Relaxed structures: MgAg

In MgAg, every Ag atom was replaced by Li, Sc, Pd or Au. Each began in the structure of MgAg, and the atoms and the lattice relaxed within its symmetry.

MgLi (Pm-3m), relaxed in r2SCAN (VASP):
{"group": "Pm-3m", "cell": {"a": 3.422}, "sites": [["Li", "1a", 0, 0, 0], ["Mg", "1b", 0.5, 0.5, 0.5]]}

MgPd (Pm-3m), held on the lattice of MgAg, relaxed in r2SCAN (VASP):
{"group": "Pm-3m", "cell": {"a": 3.299}, "sites": [["Mg", "1b", 0.5, 0.5, 0.5], ["Pd", "1a", 0, 0, 0]]}
